Sc2InBN4 (P3m1)

Sc2InBN4 was modelled from Sc2InAlN4 (P3m1; itself made from AlN by substitution) by replacing Al by B.

How was it computed?
VASP relaxed the cell in PBE, with PBE PAW potentials (B, N, Sc_sv, In_d), a 520 eV cutoff, Gaussian smearing of 0.02 eV. That geometry also served for G0W0@PBE (VASP). A copy was also relaxed with the machine-learned potential PET-OMAD-S.

Computing times, on virtual CPUs of a shared server
Method | k-points | One run
PBE (VASP) | 9×9×3 | 4.1 min on 1 CPU
B3LYP (VASP) | 5×5×2 | 15 min on 4 CPUs
G0W0@PBE (VASP) | 4×4×1 | 7.2 min on 6 CPUs
PET-OMAD-S | n/a | under 1 s on 1 CPU
One run is the wall time to compute the 8-atom cell from scratch, at fixed geometry with those k-points, plus any analysis of its bands, orbitals and charges, which differs between methods.

A machine-learned potential finds that this structure, once disturbed, distorts and gains at least 244 meV per atom. The G0W0@PBE gap is rough, as its k-mesh is coarse.

What does the calculation predict?
Band gap (eV): PBE gives 1.03, G0W0@PBE gives 1.67
Formation energy (eV/atom): PBE gives −0.660, PET-OMAD-S gives −0.792
Volume per atom (Å³): PBE gives 13.13, PET-OMAD-S gives 12.64
Harmonic-mean electron mass (m_e): PBE gives 0.234

In PBE the gap is direct; the valence edge is mainly N p. The hybrid B3LYP in the program VASP disagrees on the band gap, giving 2.34 eV.

What is known of its stability?
At 0 K, PBE finds it unstable, with imaginary vibration at the zone centre (down to 340i cm⁻¹).

Where are the atoms?
{"space_group": "P3m1 (No. 156)", "abc_angstrom": [3.419, 3.419, 10.37], "angles": [90, 90, 120], "sites": [["N", "1c", 0.6667, 0.3333, 0.4151], ["N", "1b", 0.3333, 0.6667, 0.1592], ["N", "1c", 0.6667, 0.3333, 0.9766], ["N", "1b", 0.3333, 0.6667, 0.7067], ["B", "1b", 0.3333, 0.6667, 0.022], ["Sc", "1c", 0.6667, 0.3333, 0.2115], ["Sc", "1c", 0.6667, 0.3333, 0.7726], ["In", "1b", 0.3333, 0.6667, 0.4963]]}